Relaxed structures: MgZnTe2

A uniaxial stress strained MgZnTe2 along [11-20]. Positive strain is tensile. Indices refer to the conventional cell of the ordered crystal (R3m). On the cubic axes of the simpler crystal in which Mg and Zn aren't told apart, [11-20] is of the type <110>. The atoms and the rest of the lattice relaxed, so that the only stress is the imposed one.

MgZnTe2 (R3m), -0.5% uniaxial strain along [11-20], relaxed in PBEsol (VASP):
{"group": "Cm", "cell": {"a": 7.646, "b": 4.384, "c": 7.728, "beta": 109.4}, "sites": [["Mg", "2a", 0.4995, 0, 0.4971], ["Te", "2a", 0.3709, 0, 0.1138], ["Te", "2a", 0.3795, 0.5, 0.6391], ["Zn", "2a", 0.0001, 0, 0.0001]]}

MgZnTe2 (R3m), -1% uniaxial strain along [11-20], relaxed in PBEsol (VASP):
{"group": "Cm", "cell": {"a": 7.661, "b": 4.362, "c": 7.743, "beta": 109.55}, "sites": [["Mg", "2a", 0.4999, 0, 0.4968], ["Te", "2a", 0.3706, 0, 0.114], ["Te", "2a", 0.3793, 0.5, 0.6393], ["Zn", "2a", 0.0002, 0, 0.9999]]}

MgZnTe2 (R3m), -1.5% uniaxial strain along [11-20], relaxed in PBEsol (VASP):
{"group": "Cm", "cell": {"a": 7.676, "b": 4.34, "c": 7.758, "beta": 109.69}, "sites": [["Mg", "2a", 0.0003, 0.5, 0.4965], ["Te", "2a", 0.3703, 0, 0.1141], ["Te", "2a", 0.3792, 0.5, 0.6396], ["Zn", "2a", 0.0002, 0, 0.9997]]}

MgZnTe2 (R3m), -1.5% uniaxial strain along [11-20], other dimensions held, relaxed in PBEsol (VASP):
{"group": "Cm", "cell": {"a": 7.631, "b": 4.34, "c": 7.713, "beta": 109.26}, "sites": [["Mg", "2a", 0.0006, 0.5, 0.4964], ["Te", "2a", 0.3698, 0, 0.1142], ["Te", "2a", 0.3796, 0.5, 0.6396], ["Zn", "2a", 0.5, 0.5, 0.9999]]}
